Relaxed structures: SrIrZn2

Films of SrIrZn2 were cut with (10-10) or (11-20) faces. Each has the bulk's composition, and bare surfaces. Indices refer to the conventional cell of the ordered crystal (R-3m). The in-plane lattice was held at the bulk's, and all atoms relaxed.

SrIrZn2 (R-3m), relaxed in PBEsol (Quantum ESPRESSO):
{"group": "R-3m", "cell": {"a": 4.298, "c": 15.686}, "sites": [["Ir", "3b", 0, 0, 0.5], ["Sr", "3a", 0, 0, 0], ["Zn", "6c", 0, 0, 0.1976]]}

The (10-10) surface of SrIrZn2 (R-3m), 9.9 Å film, relaxed in r2SCAN (VASP):
32
Lattice="4.3242 0 0 0 15.9737 0 0 0 21.6817" pbc="T T F"
Zn 2.162 13.74 6.638
Ir 2.162 2.586 6.725
Sr 0 4.826 6.797
Zn 2.162 7.274 6.784
Sr 2.162 10.636 6.777
Zn 0 1.986 7.747
Zn 0 8.253 7.684
Ir 0 12.915 7.725
Sr 2.162 0.042 9.045
Zn 2.162 3.186 9.05
Ir 2.162 8.327 9.047
Zn 2.162 12.775 9.048
Zn 0 7.469 10.129
Sr 0 10.588 10.195
Zn 0 13.733 10.16
Ir 0 2.369 10.255
Ir 2.162 13.605 11.427
Zn 2.162 2.241 11.522
Sr 2.162 5.385 11.487
Zn 2.162 8.505 11.553
Zn 0 3.199 12.634
Ir 0 7.646 12.634
Zn 0 12.787 12.632
Sr 0 15.932 12.637
Zn 2.162 13.987 13.935
Ir 2.162 3.059 13.957
Zn 2.162 7.721 13.997
Sr 0 5.338 14.904
Zn 0 8.7 14.898
Sr 2.162 11.148 14.885
Zn 0 2.233 15.043
Ir 0 13.388 14.956

The (10-10) surface of SrIrZn2 (R-3m), 9.9 Å film, relaxed in PBEsol (Quantum ESPRESSO):
32
Lattice="4.2981 0 0 0 15.6866 0 0 0 21.6817" pbc="T T F"
Ir 2.149 2.535 6.742
Zn 2.149 13.548 6.664
Sr 0 4.714 6.841
Zn 2.149 7.115 6.825
Sr 2.149 10.466 6.807
Zn 0 1.889 7.734
Zn 0 8.126 7.69
Ir 0 12.697 7.743
Sr 2.149 0.046 9.077
Zn 2.149 3.145 9.055
Ir 2.149 8.229 9.061
Zn 2.149 12.542 9.07
Zn 0 7.314 10.121
Ir 0 2.308 10.237
Sr 0 10.399 10.187
Zn 0 13.505 10.164
Ir 2.149 13.378 11.444
Zn 2.149 2.182 11.517
Sr 2.149 5.287 11.495
Zn 2.149 8.372 11.561
Zn 0 3.145 12.612
Ir 0 7.458 12.62
Zn 0 12.541 12.626
Sr 0 15.641 12.605
Ir 2.149 2.99 13.939
Zn 2.149 13.798 13.948
Zn 2.149 7.561 13.991
Sr 2.149 10.972 14.841
Sr 0 5.221 14.875
Zn 0 8.571 14.856
Ir 0 13.151 14.94
Zn 0 2.138 15.018

The (11-20) surface of SrIrZn2 (R-3m), 10.7 Å film, relaxed in r2SCAN (VASP):
20
Lattice="7.2995 -0.0139 0 -2.1658 5.4675 0 0 0 21.5926" pbc="T T F"
Zn 4.942 0.602 6.493
Zn 0.192 4.851 6.493
Sr 2.567 2.727 6.577
Ir -1.083 2.734 6.659
Sr 0 0 8.588
Ir 3.65 -0.007 8.559
Zn 4.967 2.155 8.706
Zn 0.166 3.299 8.706
Zn 4.845 0.55 10.796
Ir -1.083 2.734 10.796
Sr 2.567 2.727 10.796
Zn 0.289 4.904 10.796
Zn 4.967 2.155 12.886
Zn 0.166 3.299 12.886
Sr 0 0 13.005
Ir 3.65 -0.007 13.033
Ir -1.083 2.734 14.933
Sr 2.567 2.727 15.016
Zn 4.942 0.602 15.1
Zn 0.192 4.851 15.1

The (11-20) surface of SrIrZn2 (R-3m), 10.7 Å film, relaxed in PBEsol (Quantum ESPRESSO):
20
Lattice="7.2091 0.0297 0 -2.1064 5.3909 0 0 0 21.5926" pbc="T T F"
Zn 4.893 0.614 6.492
Zn 0.209 4.806 6.492
Sr 2.551 2.71 6.617
Ir -1.053 2.695 6.679
Sr 0 0 8.597
Ir 3.605 0.015 8.567
Zn 4.906 2.171 8.716
Zn 0.197 3.249 8.716
Zn 4.799 0.56 10.796
Ir -1.053 2.695 10.796
Sr 2.551 2.71 10.796
Zn 0.304 4.86 10.796
Zn 4.906 2.171 12.877
Zn 0.197 3.249 12.877
Sr 0 0 12.995
Ir 3.605 0.015 13.026
Ir -1.053 2.695 14.914
Sr 2.551 2.71 14.975
Zn 4.893 0.614 15.101
Zn 0.209 4.806 15.101
